Relaxed structures: Mg2MnGa3

In Mg2MnGa3, every Mn atom was replaced by Ni or Os. Each began in the structure of Mg2MnGa3, and the atoms and the lattice relaxed within its symmetry.

Mg2MnGa3 (R-3m), spin-polarized, relaxed in r2SCAN:
{"group": "R-3m", "cell": {"a": 5.415, "c": 11.987}, "sites": [["Ga", "9d", 0, 0.5, 0.5], ["Mg", "6c", 0, 0, 0.371], ["Mn", "3a", 0, 0, 0]]}

Mg2MnGa3 (R-3m), spin-polarized, relaxed in PBEsol:
{"group": "R-3m", "cell": {"a": 5.327, "c": 11.864}, "sites": [["Ga", "9d", 0, 0.5, 0.5], ["Mg", "6c", 0, 0, 0.3709], ["Mn", "3a", 0, 0, 0]]}

Mg2NiGa3 (R-3m), relaxed in PBEsol:
{"group": "R-3m", "cell": {"a": 5.251, "c": 11.978}, "sites": [["Ga", "9d", 0, 0.5, 0.5], ["Mg", "6c", 0, 0, 0.3722], ["Ni", "3a", 0, 0, 0]]}

Mg2OsGa3 (R-3m), relaxed in PBEsol:
{"group": "R-3m", "cell": {"a": 5.238, "c": 12.377}, "sites": [["Ga", "9d", 0, 0.5, 0.5], ["Mg", "6c", 0, 0, 0.3696], ["Os", "3a", 0, 0, 0]]}
